Hexagonal Fe2InN from first principles

Fe2InN was modelled from Ti2InN (P63/mmc) by replacing Ti by Fe.

Our DFT code relaxed the cell in PBEsol, with our DFT code's soft PAW datasets, plane waves to 420 eV, Gaussian smearing of 0.1 eV. That geometry also served for the hybrid HSE06 (our DFT code). A copy was also relaxed with the machine-learned potential SevenNet-0.

Computing times, on virtual CPUs of a shared AMD EPYC server
Method | k-points | One run
PBEsol (our DFT code) | 13×13×3 | 43 s on 1 CPU
v2-sregTM (VASP) | 13×13×3 | not given
HSE06 (our DFT code) | 11×11×3 | 46 s on 8 CPUs
SevenNet-0 | n/a | under 1 s on 1 CPU
PBEsol+DMFT (w2dynamics) | 18×18×4 | not given
One run is the wall time to compute the 8-atom cell from scratch, at fixed geometry with those k-points, plus any analysis of its bands, orbitals and charges, which differs between methods. DMFT's k-points and times are for primitive cells, which can have fewer atoms, and one run covers its bands and all the iterations of its loop.

HSE06 tends to make a metal's bands too wide and its moments too large, so a GGA is often nearer to measurement. The density of states is a broadened average over interpolated bands, and can be 20% or more from the value at the Fermi level itself. Bulk Fe2InN was computed with parallel spins. At its relaxed geometry under PBEsol, one antiparallel start ends within 15 meV per magnetic atom, so the true order is left open. A review of the runs doubts the formation energy from HSE06 (our DFT code), as the result may owe much to the strain of another method's geometry.

{"space_group": "P63/mmc (No. 194)", "abc_angstrom": [2.951, 2.951, 12.32], "angles": [90, 90, 120], "sites": [["N", "2a", 0, 0, 0], ["Fe", "4f", 0.6667, 0.3333, 0.0714], ["In", "2c", 0.3333, 0.6667, 0.25]]}

Formation energy (eV/atom): PBEsol gives −0.043, SevenNet-0 gives −0.013
Spin moment per atom (μB): PBEsol gives 0.42, HSE06 gives 1.63
Volume per atom (Å³): PBEsol gives 11.61, SevenNet-0 gives 12.62
Bulk modulus (GPa): PBEsol gives 184, SevenNet-0 gives 59
Density of states at E_F (states/eV per atom): PBEsol gives 0.45, HSE06 gives 0.37
Shear modulus (GPa): PBEsol gives 82, SevenNet-0 gives 13

It has no band gap in PBEsol, and the states at the Fermi level are mainly Fe d. It has none in HSE06 either. LDA in the program VASP disagrees on the density of states at E_F, giving 0.65 states/eV per atom. r2SCAN in the program GPAW has no result, as it didn't converge within the allowed steps. Dynamical mean-field theory (PBEsol+DMFT in w2dynamics; U = 7.2 eV and J = 0.82 eV on Fe d; a static U of 6 eV on N p) describes the paramagnet at 600 K. Such results depend on U and J, and some true Mott insulators stay metals. The paramagnet is a Fermi liquid. It has a mass enhancement of 1.9 and no large unscreened d moment.

At 0 K, PBEsol finds no imaginary vibration at the zone centre, though SevenNet-0 finds it unstable, with imaginary vibration at the zone centre (down to 184i cm⁻¹).